Relaxed structures: NbRhAu

Films of NbRhAu with (110) faces were cut to different thicknesses. Each has the bulk's composition, and bare surfaces. The in-plane lattice was held at the bulk's, and all atoms relaxed.

NbRhAu (I4mm), relaxed in r2SCAN+SOC:
{"group": "I4mm", "cell": {"a": 3.373, "c": 8.616}, "sites": [["Au", "2a", 0, 0, 0.6784], ["Nb", "2a", 0, 0, 0.0008], ["Rh", "2a", 0, 0, 0.3569]]}

The (110) surface of NbRhAu (I4mm), 4.7 Å film, relaxed in r2SCAN:
6
Lattice="4.9362 0.0067 0 -2.3103 4.1732 0 0 0 15.371" pbc="T T F"
Au 1.29 3.44 6.329
Nb -1.145 2.092 6.606
Rh 1.052 0.582 6.68
Rh -0.103 2.669 8.691
Nb 0.01 0.006 8.765
Au 2.445 1.354 9.042

The (110) surface of NbRhAu (I4mm), 4.7 Å film, relaxed in PBEsol:
6
Lattice="4.8951 -0.0001 0 -2.2968 4.1487 0 0 0 15.371" pbc="T T F"
Au 1.277 3.417 6.356
Nb 3.742 2.072 6.607
Rh 1.055 0.584 6.685
Rh -0.094 2.658 8.686
Nb 2.594 4.146 8.764
Au 2.425 1.343 9.015

The (110) surface of NbRhAu (I4mm), 4.7 Å film, relaxed in r2SCAN+SOC:
6
Lattice="4.9244 0.0001 0 -2.3103 4.1731 0 0 0 15.371" pbc="T T F"
Au 1.284 3.437 6.342
Nb -1.151 2.089 6.602
Rh 1.053 0.583 6.68
Rh -0.102 2.669 8.691
Nb 0.004 0.002 8.769
Au 2.439 1.351 9.029

The (110) surface of NbRhAu (I4mm), 7.1 Å film, relaxed in r2SCAN:
9
Lattice="4.9362 0.0067 0 -2.3103 4.1732 0 0 0 17.7419" pbc="T T F"
Au 1.272 3.43 6.347
Nb -1.145 2.092 6.557
Rh 1.05 0.581 6.696
Au 2.483 1.375 8.871
Rh -0.068 2.689 8.871
Nb 2.602 4.167 8.871
Rh 1.05 0.581 11.046
Nb -1.145 2.092 11.185
Au 1.272 3.43 11.395

The (110) surface of NbRhAu (I4mm), 7.1 Å film, relaxed in PBEsol:
9
Lattice="4.8951 -0.0001 0 -2.2968 4.1487 0 0 0 17.7419" pbc="T T F"
Au 1.259 3.407 6.39
Nb -1.149 2.074 6.564
Rh 1.052 0.583 6.697
Au 2.457 1.36 8.871
Rh -0.068 2.672 8.871
Nb 2.569 4.133 8.871
Rh 1.052 0.583 11.045
Nb -1.149 2.074 11.178
Au 1.259 3.407 11.352

The (110) surface of NbRhAu (I4mm), 7.1 Å film, relaxed in r2SCAN+SOC:
9
Lattice="4.9244 0.0001 0 -2.3103 4.1731 0 0 0 17.7419" pbc="T T F"
Au 1.265 3.426 6.359
Nb -1.152 2.088 6.555
Rh 1.052 0.582 6.694
Au 2.476 1.371 8.871
Rh -0.068 2.688 8.871
Nb 2.588 4.159 8.871
Rh 1.052 0.582 11.048
Nb -1.152 2.088 11.187
Au 1.265 3.426 11.383

The (110) surface of NbRhAu (I4mm), 9.5 Å film, relaxed in r2SCAN:
12
Lattice="4.9362 0.0067 0 -2.3103 4.1732 0 0 0 20.1129" pbc="T T F"
Au 1.29 3.44 6.364
Nb -1.155 2.086 6.555
Rh 1.078 0.597 6.664
Rh -0.1 2.671 8.769
Nb 2.624 4.179 8.808
Au 2.437 1.349 8.937
Au 1.282 3.436 11.176
Rh 1.055 0.584 11.344
Nb 3.78 2.092 11.305
Rh -0.077 2.684 13.449
Nb 0 0 13.558
Au 2.445 1.354 13.749

The (110) surface of NbRhAu (I4mm), 9.5 Å film, relaxed in PBEsol:
12
Lattice="4.8951 -0.0001 0 -2.2968 4.1487 0 0 0 20.1129" pbc="T T F"
Au 1.274 3.415 6.398
Nb 3.734 2.067 6.571
Rh 1.08 0.598 6.678
Rh -0.094 2.658 8.776
Nb 2.59 4.144 8.818
Au 2.415 1.337 8.948
Au 1.266 3.411 11.165
Rh 1.054 0.584 11.337
Nb 3.739 2.07 11.295
Rh -0.068 2.672 13.435
Nb 2.586 4.142 13.542
Au 2.422 1.341 13.715

The (110) surface of NbRhAu (I4mm), 9.5 Å film, relaxed in r2SCAN+SOC:
12
Lattice="4.9244 0.0001 0 -2.3103 4.1731 0 0 0 20.1129" pbc="T T F"
Au 1.284 3.437 6.372
Nb 3.762 2.083 6.55
Rh 1.081 0.599 6.663
Rh -0.1 2.671 8.762
Nb 2.609 4.17 8.81
Au 2.43 1.345 8.939
Au 1.275 3.432 11.174
Nb 3.764 2.084 11.303
Rh 1.055 0.584 11.351
Rh -0.074 2.685 13.45
Nb 2.607 4.169 13.563
Au 2.439 1.35 13.74

The (110) surface of NbRhAu (I4mm), 11.9 Å film, relaxed in r2SCAN+SOC:
15
Lattice="4.9244 0.0001 0 -2.3103 4.1731 0 0 0 22.4838" pbc="T T F"
Au 1.287 3.439 6.336
Nb -1.152 2.088 6.549
Rh 1.081 0.598 6.663
Rh -0.078 2.683 8.761
Nb 2.596 4.163 8.815
Au 2.438 1.35 8.925
Rh 1.041 0.576 11.242
Nb 3.765 2.084 11.242
Au 1.243 3.414 11.242
Au 2.438 1.35 13.559
Rh -0.078 2.683 13.723
Nb 2.596 4.163 13.669
Rh 1.081 0.598 15.821
Nb -1.152 2.088 15.934
Au 1.287 3.439 16.148
